Crystal record: AgCu (Amm2)

This crystal was derived from AgIn (Amm2) by replacing In by Cu.

We optimised the atoms and lattice with plane-wave r2SCAN in our DFT code, keeping the symmetry. For comparison we relaxed it with the hybrid HSE06 (our DFT code) and PBEsol (our DFT code).

Computing times, on virtual CPUs of a shared AMD EPYC server
Method | k-points | One run
r2SCAN (our DFT code) | 12×6×6 | 90 s on 1 CPU
r2SCAN (VASP) | 12×6×6 | not given
PBEsol (our DFT code) | 12×6×6 | 50 s on 1 CPU
MS-PBEl (VASP) | 12×6×6 | not given
r2SCAN+SOC (our DFT code) | 12×6×6 | 2.1 min on 2 CPUs
HSE06 (our DFT code) | 10×5×5 | 70 s on 4 CPUs
One run is the wall time to compute the 6-atom cell from scratch, at fixed geometry with those k-points, plus any analysis of its bands, orbitals and charges, which differs between methods.

A machine-learned potential finds that this structure, once disturbed, distorts and gains at least 238 meV per atom. HSE06 tends to make a metal's bands too wide and its moments too large, so a GGA is often nearer to measurement. The density of states is a broadened average over interpolated bands, and can be 20% or more from the value at the Fermi level itself.

Formation energy (eV/atom): r2SCAN gives 0.375, HSE06 gives 0.329, PBEsol gives 0.390
Volume per atom (Å³): r2SCAN gives 16.52, HSE06 gives 17.23, PBEsol gives 16.11
Density of states at E_F (states/eV per atom): r2SCAN gives 0.31, HSE06 gives 0.26, PBEsol gives 0.33
Highest phonon at Γ (cm⁻¹): HSE06 gives 230, PBEsol gives 259

It has no band gap in r2SCAN. It has none in HSE06 either. The machine-learned potential SevenNet-l3i5 has no result, as it relaxes the crystal to another structure.

A sample of this composition has been made, with a cell that fits Fm-3m (Klement, 1962).

At 0 K, PBEsol finds it unstable, with imaginary vibration at the zone centre (down to 68i cm⁻¹). In r2SCAN it is unstable against its elements.

data_AgCu
_symmetry_space_group_name_H-M 'Amm2'
_symmetry_Int_Tables_number 38
_cell_length_a 2.773
_cell_length_b 10.641
_cell_length_c 6.72
_cell_angle_alpha 90
_cell_angle_beta 90
_cell_angle_gamma 90
loop_
_atom_site_label
_atom_site_fract_x
_atom_site_fract_y
_atom_site_fract_z
Ag1 0 0 0.0944
Ag2 0.5 0.3729 0.2633
Cu1 0 0 0.4795
Cu2 0 0.2307 0.4867